Relaxed structures: HfSn2TiS8

Biaxial strain was applied to HfSn2TiS8 in the (001) plane. Positive strain is tensile. Indices refer to the conventional cell of the ordered crystal (C2/m). The atoms and the rest of the lattice relaxed, so that the only stress is the imposed one.

HfSn2TiS8 (C2/m), relaxed in HSE06 (VASP):
{"group": "C2/m", "cell": {"a": 12.446, "b": 7.323, "c": 7.117, "beta": 123.35}, "sites": [["Hf", "2b", 0, 0.5, 0], ["S", "4i", 0.2388, 0.5, 0.7353], ["S", "4i", 0.248, 0.5, 0.2498], ["S", "8j", 0.0001, 0.2638, 0.7408], ["Sn", "4f", 0.25, 0.25, 0.5], ["Ti", "2d", 0, 0.5, 0.5]]}

HfSn2TiS8 (C2/m), relaxed in optPBE-vdW (VASP):
{"group": "C2/m", "cell": {"a": 12.563, "b": 7.413, "c": 7.167, "beta": 123.42}, "sites": [["Hf", "2b", 0, 0.5, 0], ["S", "4i", 0.2397, 0.5, 0.7401], ["S", "4i", 0.2482, 0.5, 0.2451], ["S", "8j", 0.0028, 0.2635, 0.7442], ["Sn", "4f", 0.25, 0.25, 0.5], ["Ti", "2d", 0, 0.5, 0.5]]}

HfSn2TiS8 (C2/m), relaxed in WC (GPAW):
{"group": "C2/m", "cell": {"a": 12.324, "b": 7.295, "c": 7.048, "beta": 123.31}, "sites": [["Hf", "2b", 0, 0.5, 0], ["S", "4i", 0.2403, 0.5, 0.7417], ["S", "4i", 0.25, 0.5, 0.2456], ["S", "8j", 0.0036, 0.2614, 0.7441], ["Sn", "4f", 0.25, 0.25, 0.5], ["Ti", "2d", 0, 0.5, 0.5]]}

HfSn2TiS8 (C2/m), +1.2% biaxial strain in the (001) plane, relaxed in HSE06 (VASP):
{"group": "C2/m", "cell": {"a": 12.594, "b": 7.411, "c": 7.12, "beta": 123.82}, "sites": [["Hf", "2b", 0, 0.5, 0], ["S", "4i", 0.2384, 0.5, 0.7344], ["S", "4i", 0.2467, 0.5, 0.2505], ["S", "8j", 0.0008, 0.2662, 0.2596], ["Sn", "4f", 0.25, 0.25, 0.5], ["Ti", "2d", 0, 0.5, 0.5]]}

HfSn2TiS8 (C2/m), +1.2% biaxial strain in the (001) plane, relaxed in PBEsol (VASP):
{"group": "C2/m", "cell": {"a": 12.465, "b": 7.378, "c": 7.032, "beta": 123.78}, "sites": [["Hf", "2b", 0, 0.5, 0], ["S", "4i", 0.2396, 0.5, 0.741], ["S", "4i", 0.248, 0.5, 0.2452], ["S", "8j", 0.0028, 0.2641, 0.7441], ["Sn", "4f", 0.25, 0.25, 0.5], ["Ti", "2d", 0, 0.5, 0.5]]}

HfSn2TiS8 (C2/m), +1.2% biaxial strain in the (001) plane, relaxed in r2SCAN (VASP):
{"group": "C2/m", "cell": {"a": 12.633, "b": 7.424, "c": 7.146, "beta": 124.02}, "sites": [["Hf", "2b", 0, 0.5, 0], ["S", "4i", 0.2395, 0.5, 0.7365], ["S", "4i", 0.2468, 0.5, 0.2492], ["S", "8j", 0.0002, 0.2658, 0.2579], ["Sn", "4f", 0.25, 0.25, 0.5], ["Ti", "2d", 0, 0.5, 0.5]]}

HfSn2TiS8 (C2/m), +1.2% biaxial strain in the (001) plane, relaxed in optPBE-vdW (VASP):
{"group": "C2/m", "cell": {"a": 12.714, "b": 7.502, "c": 7.168, "beta": 123.9}, "sites": [["Hf", "2b", 0, 0.5, 0], ["S", "4i", 0.2393, 0.5, 0.7394], ["S", "4i", 0.2469, 0.5, 0.2456], ["S", "8j", 0.002, 0.2658, 0.7439], ["Sn", "4f", 0.25, 0.25, 0.5], ["Ti", "2d", 0, 0.5, 0.5]]}

HfSn2TiS8 (C2/m), +2.4% biaxial strain in the (001) plane, relaxed in HSE06 (VASP):
{"group": "C2/m", "cell": {"a": 12.68, "b": 7.499, "c": 7.123, "beta": 123.87}, "sites": [["Hf", "2b", 0, 0.5, 0], ["S", "4i", 0.2381, 0.5, 0.7426], ["S", "4i", 0.2454, 0.5, 0.2397], ["S", "8j", 0.0017, 0.2685, 0.7433], ["Sn", "4e", 0.25, 0.25, 0], ["Ti", "2d", 0, 0.5, 0.5]]}

HfSn2TiS8 (C2/m), +2.4% biaxial strain in the (001) plane, relaxed in PBEsol (VASP):
{"group": "C2/m", "cell": {"a": 12.536, "b": 7.466, "c": 7.03, "beta": 123.73}, "sites": [["Hf", "2b", 0, 0.5, 0], ["S", "4i", 0.239, 0.5, 0.7379], ["S", "4i", 0.2465, 0.5, 0.2474], ["S", "8j", 0.0018, 0.2664, 0.26], ["Sn", "4e", 0.25, 0.25, 0], ["Ti", "2d", 0, 0.5, 0.5]]}

HfSn2TiS8 (C2/m), +2.4% biaxial strain in the (001) plane, relaxed in r2SCAN (VASP):
{"group": "C2/m", "cell": {"a": 12.682, "b": 7.512, "c": 7.149, "beta": 123.82}, "sites": [["Hf", "2b", 0, 0.5, 0], ["S", "4i", 0.2392, 0.5, 0.7426], ["S", "4i", 0.2455, 0.5, 0.2412], ["S", "8j", 0.0011, 0.2681, 0.7437], ["Sn", "4e", 0.25, 0.25, 0], ["Ti", "2d", 0, 0.5, 0.5]]}

HfSn2TiS8 (C2/m), +2.4% biaxial strain in the (001) plane, relaxed in optPBE-vdW (VASP):
{"group": "C2/m", "cell": {"a": 12.758, "b": 7.591, "c": 7.16, "beta": 123.62}, "sites": [["Hf", "2b", 0, 0.5, 0], ["S", "4i", 0.2386, 0.5, 0.7384], ["S", "4i", 0.2453, 0.5, 0.2451], ["S", "8j", 0.0011, 0.2678, 0.2587], ["Sn", "4e", 0.25, 0.25, 0], ["Ti", "2d", 0, 0.5, 0.5]]}

HfSn2TiS8 (C2/m), +3.6% biaxial strain in the (001) plane, relaxed in HSE06 (VASP):
{"group": "C2/m", "cell": {"a": 12.642, "b": 7.587, "c": 7.126, "beta": 123.09}, "sites": [["Hf", "2b", 0, 0.5, 0], ["S", "4i", 0.2377, 0.5, 0.7427], ["S", "4i", 0.2441, 0.5, 0.2364], ["S", "8j", 0.0026, 0.2708, 0.7446], ["Sn", "4e", 0.25, 0.25, 0], ["Ti", "2d", 0, 0.5, 0.5]]}

HfSn2TiS8 (C2/m), +3.6% biaxial strain in the (001) plane, relaxed in PBEsol (VASP):
{"group": "C2/m", "cell": {"a": 12.494, "b": 7.553, "c": 7.034, "beta": 122.94}, "sites": [["Hf", "2b", 0, 0.5, 0], ["S", "4i", 0.2385, 0.5, 0.7379], ["S", "4i", 0.2451, 0.5, 0.2439], ["S", "8j", 0.0009, 0.2688, 0.2586], ["Sn", "4e", 0.25, 0.25, 0], ["Ti", "2d", 0, 0.5, 0.5]]}

HfSn2TiS8 (C2/m), +3.6% biaxial strain in the (001) plane, relaxed in r2SCAN (VASP):
{"group": "C2/m", "cell": {"a": 12.644, "b": 7.6, "c": 7.152, "beta": 123.04}, "sites": [["Hf", "2b", 0, 0.5, 0], ["S", "4i", 0.2388, 0.5, 0.7425], ["S", "4i", 0.2441, 0.5, 0.238], ["S", "8j", 0.0019, 0.2704, 0.745], ["Sn", "4e", 0.25, 0.25, 0], ["Ti", "2d", 0, 0.5, 0.5]]}

HfSn2TiS8 (C2/m), +3.6% biaxial strain in the (001) plane, relaxed in optPBE-vdW (VASP):
{"group": "C2/m", "cell": {"a": 12.717, "b": 7.68, "c": 7.163, "beta": 122.83}, "sites": [["Hf", "2b", 0, 0.5, 0], ["S", "4i", 0.2383, 0.5, 0.7382], ["S", "4i", 0.2439, 0.5, 0.242], ["S", "8j", 0.0003, 0.2701, 0.2575], ["Sn", "4e", 0.25, 0.25, 0], ["Ti", "2d", 0, 0.5, 0.5]]}

HfSn2TiS8 (C2/m), +3.6% biaxial strain in the (001) plane, relaxed in WC (GPAW):
{"group": "C2/m", "cell": {"a": 12.52, "b": 7.556, "c": 7.044, "beta": 123.03}, "sites": [["Hf", "2b", 0, 0.5, 0], ["S", "4i", 0.2385, 0.5, 0.7382], ["S", "4i", 0.2455, 0.5, 0.2441], ["S", "8j", 0.0006, 0.2684, 0.2587], ["Sn", "4e", 0.25, 0.25, 0], ["Ti", "2d", 0, 0.5, 0.5]]}

HfSn2TiS8 (C2/m), +3.6% biaxial strain in the (001) plane, other dimensions held, relaxed in HSE06 (VASP):
{"group": "C2/m", "cell": {"a": 12.817, "b": 7.587, "c": 7.194, "beta": 123.78}, "sites": [["Hf", "2b", 0, 0.5, 0], ["S", "4i", 0.2365, 0.5, 0.7439], ["S", "4i", 0.2435, 0.5, 0.2347], ["S", "8j", 0.0034, 0.2718, 0.7451], ["Sn", "4e", 0.25, 0.25, 0], ["Ti", "2d", 0, 0.5, 0.5]]}

HfSn2TiS8 (C2/m), +3.6% biaxial strain in the (001) plane, other dimensions held, relaxed in PBEsol (VASP):
{"group": "C2/m", "cell": {"a": 12.678, "b": 7.553, "c": 7.114, "beta": 123.73}, "sites": [["Hf", "2b", 0, 0.5, 0], ["S", "4i", 0.2372, 0.5, 0.7396], ["S", "4i", 0.2445, 0.5, 0.2418], ["S", "8j", 0.0001, 0.2701, 0.2582], ["Sn", "4e", 0.25, 0.25, 0], ["Ti", "2d", 0, 0.5, 0.5]]}

HfSn2TiS8 (C2/m), +3.6% biaxial strain in the (001) plane, other dimensions held, relaxed in r2SCAN (VASP):
{"group": "C2/m", "cell": {"a": 12.821, "b": 7.6, "c": 7.221, "beta": 123.74}, "sites": [["Hf", "2b", 0, 0.5, 0], ["S", "4i", 0.2375, 0.5, 0.7437], ["S", "4i", 0.2435, 0.5, 0.2364], ["S", "8j", 0.0027, 0.2714, 0.7454], ["Sn", "4e", 0.25, 0.25, 0], ["Ti", "2d", 0, 0.5, 0.5]]}

HfSn2TiS8 (C2/m), +3.6% biaxial strain in the (001) plane, other dimensions held, relaxed in optPBE-vdW (VASP):
{"group": "C2/m", "cell": {"a": 12.904, "b": 7.68, "c": 7.246, "beta": 123.63}, "sites": [["Hf", "2b", 0, 0.5, 0], ["S", "4i", 0.237, 0.5, 0.7399], ["S", "4i", 0.2434, 0.5, 0.2401], ["S", "8j", 0.0004, 0.2714, 0.7428], ["Sn", "4e", 0.25, 0.25, 0], ["Ti", "2d", 0, 0.5, 0.5]]}
